Relaxed structures: Hf9In2Al

One point defect at a time was put into Hf9In2Al: In vacancy; Al-on-In antisite; H interstitial. The perfect cell has 24 atoms. Its lattice was held, and the atoms relaxed.

Hf9In2Al (P4/mmm), relaxed in r2SCAN:
{"group": "P4/mmm", "cell": {"a": 4.383, "c": 13.143}, "sites": [["Al", "1c", 0.5, 0.5, 0], ["Hf", "1a", 0, 0, 0], ["Hf", "2e", 0, 0.5, 0.5], ["Hf", "2g", 0, 0, 0.3311], ["Hf", "4i", 0, 0.5, 0.1612], ["In", "2h", 0.5, 0.5, 0.3312]]}

Hf9In2Al (P4/mmm), relaxed in PBEsol:
{"group": "P4/mmm", "cell": {"a": 4.34, "c": 13.021}, "sites": [["Al", "1c", 0.5, 0.5, 0], ["Hf", "1a", 0, 0, 0], ["Hf", "2e", 0, 0.5, 0.5], ["Hf", "2g", 0, 0, 0.3313], ["Hf", "4i", 0, 0.5, 0.1615], ["In", "2h", 0.5, 0.5, 0.3313]]}

A neutral In vacancy in Hf9In2Al (P4/mmm), 24-atom cell, relaxed in r2SCAN:
{"group": "I4mm", "cell": {"a": 6.199, "c": 26.287}, "sites": [["Al", "2a", 0, 0, 0.0015], ["Al", "2a", 0, 0, 0.5013], ["Hf", "4b", 0, 0.5, 0.0004], ["Hf", "4b", 0, 0.5, 0.1657], ["Hf", "4b", 0, 0.5, 0.3338], ["Hf", "8c", 0.2481, 0.2481, 0.2492], ["Hf", "8c", 0.2482, 0.2482, 0.0813], ["Hf", "8c", 0.2498, 0.2498, 0.9194], ["In", "2a", 0, 0, 0.3335], ["In", "2a", 0, 0, 0.6655], ["In", "2a", 0, 0, 0.8331]]}

A neutral In vacancy in Hf9In2Al (P4/mmm), 24-atom cell, relaxed in PBEsol:
{"group": "I4mm", "cell": {"a": 6.138, "c": 26.042}, "sites": [["Al", "2a", 0, 0, 0.0015], ["Al", "2a", 0, 0, 0.5015], ["Hf", "4b", 0, 0.5, 0.0006], ["Hf", "4b", 0, 0.5, 0.1657], ["Hf", "4b", 0, 0.5, 0.3337], ["Hf", "8c", 0.2479, 0.2479, 0.0817], ["Hf", "8c", 0.248, 0.248, 0.2489], ["Hf", "8c", 0.2498, 0.2498, 0.9193], ["In", "2a", 0, 0, 0.3335], ["In", "2a", 0, 0, 0.6655], ["In", "2a", 0, 0, 0.833]]}

A neutral Al-on-In antisite in Hf9In2Al (P4/mmm), 24-atom cell, relaxed in r2SCAN:
{"group": "I4mm", "cell": {"a": 6.199, "c": 26.287}, "sites": [["Al", "2a", 0, 0, 0.0002], ["Al", "2a", 0, 0, 0.1658], ["Al", "2a", 0, 0, 0.5006], ["Hf", "4b", 0, 0.5, 0.0006], ["Hf", "4b", 0, 0.5, 0.1656], ["Hf", "4b", 0, 0.5, 0.3338], ["Hf", "8c", 0.247, 0.247, 0.2486], ["Hf", "8c", 0.2472, 0.2472, 0.082], ["Hf", "8c", 0.2498, 0.2498, 0.9194], ["In", "2a", 0, 0, 0.3343], ["In", "2a", 0, 0, 0.6656], ["In", "2a", 0, 0, 0.8334]]}

A neutral Al-on-In antisite in Hf9In2Al (P4/mmm), 24-atom cell, relaxed in PBEsol:
{"group": "I4mm", "cell": {"a": 6.138, "c": 26.042}, "sites": [["Al", "2a", 0, 0, 0.0002], ["Al", "2a", 0, 0, 0.1658], ["Al", "2a", 0, 0, 0.5007], ["Hf", "4b", 0, 0.5, 0.0006], ["Hf", "4b", 0, 0.5, 0.1656], ["Hf", "4b", 0, 0.5, 0.3338], ["Hf", "8c", 0.2473, 0.2473, 0.2487], ["Hf", "8c", 0.2474, 0.2474, 0.0821], ["Hf", "8c", 0.2498, 0.2498, 0.9193], ["In", "2a", 0, 0, 0.3342], ["In", "2a", 0, 0, 0.6656], ["In", "2a", 0, 0, 0.8334]]}

A neutral H interstitial in Hf9In2Al (P4/mmm), 24-atom cell, relaxed in r2SCAN:
{"group": "I4mm", "cell": {"a": 6.199, "c": 26.287}, "sites": [["Al", "4b", 0, 0.5, 0.0033], ["H", "2a", 0, 0, 0.5859], ["Hf", "2a", 0, 0, 0.0031], ["Hf", "2a", 0, 0, 0.1692], ["Hf", "2a", 0, 0, 0.3379], ["Hf", "2a", 0, 0, 0.503], ["Hf", "2a", 0, 0, 0.6693], ["Hf", "2a", 0, 0, 0.8374], ["Hf", "8c", 0.2485, 0.2485, 0.0842], ["Hf", "8c", 0.2495, 0.2495, 0.2536], ["Hf", "8c", 0.2495, 0.2495, 0.9222], ["In", "4b", 0, 0.5, 0.169], ["In", "4b", 0, 0.5, 0.3376]]}

A neutral H interstitial in Hf9In2Al (P4/mmm), 24-atom cell, relaxed in PBEsol:
{"group": "I4mm", "cell": {"a": 6.138, "c": 26.042}, "sites": [["Al", "4b", 0, 0.5, 0.0032], ["H", "2a", 0, 0, 0.5861], ["Hf", "2a", 0, 0, 0.003], ["Hf", "2a", 0, 0, 0.1693], ["Hf", "2a", 0, 0, 0.3378], ["Hf", "2a", 0, 0, 0.5029], ["Hf", "2a", 0, 0, 0.6695], ["Hf", "2a", 0, 0, 0.8375], ["Hf", "8c", 0.248, 0.248, 0.0843], ["Hf", "8c", 0.2497, 0.2497, 0.2537], ["Hf", "8c", 0.2497, 0.2497, 0.9219], ["In", "4b", 0, 0.5, 0.1691], ["In", "4b", 0, 0.5, 0.3376]]}
